Relaxed structures: Sn3Si3N8

In Sn3Si3N8, every Sn atom was replaced by Ge or Hf. Each began in the structure of Sn3Si3N8, and the atoms and the lattice relaxed within its symmetry.

Ge3Si3N8 (C2), relaxed in HSE06 (VASP):
{"group": "C2", "cell": {"a": 9.333, "b": 6.615, "c": 6.555, "beta": 134.48}, "sites": [["Ge", "2b", 0, 0.8843, 0.5], ["Ge", "4c", 0.1206, 0.4977, 0.3711], ["N", "4c", 0.0368, 0.7229, 0.7595], ["N", "4c", 0.037, 0.2692, 0.8213], ["N", "4c", 0.2158, 0.9665, 0.2385], ["N", "4c", 0.2243, 0.0413, 0.7002], ["Si", "2a", 0, 0.117, 0], ["Si", "4c", 0.2487, 0.7517, 0.1195]]}

Hf3Si3N8 (C2), unstable to distortion according to a learned potential, relaxed in HSE06 (VASP):
{"group": "C2", "cell": {"a": 9.259, "b": 7.32, "c": 6.574, "beta": 133.62}, "sites": [["Hf", "2b", 0, 0.9494, 0.5], ["Hf", "4c", 0.0615, 0.4981, 0.3122], ["N", "4c", 0.0306, 0.7615, 0.7449], ["N", "4c", 0.0326, 0.2168, 0.8066], ["N", "4c", 0.2086, 0.5473, 0.1962], ["N", "4c", 0.239, 0.9567, 0.2389], ["Si", "2a", 0, 0.0842, 0], ["Si", "4c", 0.2349, 0.7528, 0.094]]}

Ge3Si3N8 (C2), held on the lattice of Sn3Si3N8, relaxed in HSE06 (VASP):
{"group": "C2", "cell": {"a": 9.689, "b": 7.007, "c": 6.752, "beta": 132.97}, "sites": [["Ge", "2b", 0, 0.8856, 0.5], ["Ge", "4c", 0.1195, 0.4985, 0.3705], ["N", "4c", 0.0426, 0.2742, 0.8306], ["N", "4c", 0.0434, 0.7174, 0.7618], ["N", "4c", 0.2088, 0.9612, 0.235], ["N", "4c", 0.2187, 0.0465, 0.6908], ["Si", "2a", 0, 0.1168, 0], ["Si", "4c", 0.2474, 0.751, 0.1182]]}

Ge3Si3N8 (C2), held on the lattice of Sn3Si3N8, relaxed in PBEsol (VASP):
{"group": "C2", "cell": {"a": 9.705, "b": 7.028, "c": 6.754, "beta": 132.77}, "sites": [["Ge", "2b", 0, 0.8859, 0.5], ["Ge", "4c", 0.1193, 0.4984, 0.3708], ["N", "4c", 0.043, 0.274, 0.831], ["N", "4c", 0.0438, 0.7173, 0.7621], ["N", "4c", 0.2081, 0.9611, 0.2339], ["N", "4c", 0.2186, 0.0469, 0.6907], ["Si", "2a", 0, 0.1166, 0], ["Si", "4c", 0.2473, 0.7511, 0.1179]]}

Ge3Si3N8 (C2), held on the lattice of Sn3Si3N8, relaxed in r2SCAN (VASP):
{"group": "C2", "cell": {"a": 9.708, "b": 7.031, "c": 6.769, "beta": 132.89}, "sites": [["Ge", "2b", 0, 0.8857, 0.5], ["Ge", "4c", 0.1194, 0.4984, 0.3706], ["N", "4c", 0.0432, 0.2736, 0.8315], ["N", "4c", 0.044, 0.7175, 0.7626], ["N", "4c", 0.2081, 0.9609, 0.2336], ["N", "4c", 0.2188, 0.0473, 0.6912], ["Si", "2a", 0, 0.1167, 0], ["Si", "4c", 0.2474, 0.7511, 0.118]]}
